Computed properties of HfMoTi6O16 (I-42m)

This crystal was built from ZrTi3O8 (P-4m2; itself made from TiO2 by substitution) by replacing Zr by Hf, then replacing 50% of the Hf by Mo in an ordered pattern.

How was it computed?
We optimised the atoms and lattice with plane-wave PBE in Quantum ESPRESSO, keeping the symmetry. For comparison we relaxed it with the machine-learned potential PET-OMat-S.

Computing times, on virtual CPUs of a shared server
Method | k-points | One run
PBE (Quantum ESPRESSO) | 6×6×6 | 14 min on 16 CPUs
PET-OMat-S | n/a | under 1 s on 1 CPU
One run is the wall time to compute the 24-atom cell from scratch, at fixed geometry with those k-points, plus any analysis of its bands, orbitals and charges, which differs between methods.

The density of states is a broadened average over interpolated bands, and can be 20% or more from the value at the Fermi level itself. PBE often misses the gap of magnetic compounds like this one. The spins were started parallel, and another order may lie lower. A review of the runs doubts the density of states, as the average over energy may be far from the value at the Fermi level itself, and can even change the other way.

What does the calculation predict?
Property | Method and value
Spin moment per atom (μB) | PBE gives 0.07
Volume per atom (Å³) | PBE gives 12.11, PET-OMat-S gives 12.26
Density of states within 0.4 eV of E_F (states/eV per atom) | PBE gives 0.27

It has no band gap in PBE, and the states at the Fermi level are mainly Mo d and Ti d.

What is known of its stability?
At 0 K, PET-OMat-S finds it unstable, with imaginary vibration at the zone centre (down to 57i cm⁻¹). Its PBE energy of mixing from HfTi3O8 and MoTi3O8 in the P-4m2 structure is +14 meV/atom.

Where are the atoms?
Tetragonal, I-42m (No. 121), with a = 5.456 Å, c = 19.524 Å
O 4e (0, 0, 0.1087), 4e (0, 0, 0.3958), 8i (0.255, 0.255, 0.0257), 8i (0.255, 0.255, 0.2301), 8h (0, 1/2, 0.1484)
Ti 8i (0.248, 0.248, 0.1303), 4d (0, 1/2, 1/4)
Mo 2b (0, 0, 1/2)
Hf 2a (0, 0, 0)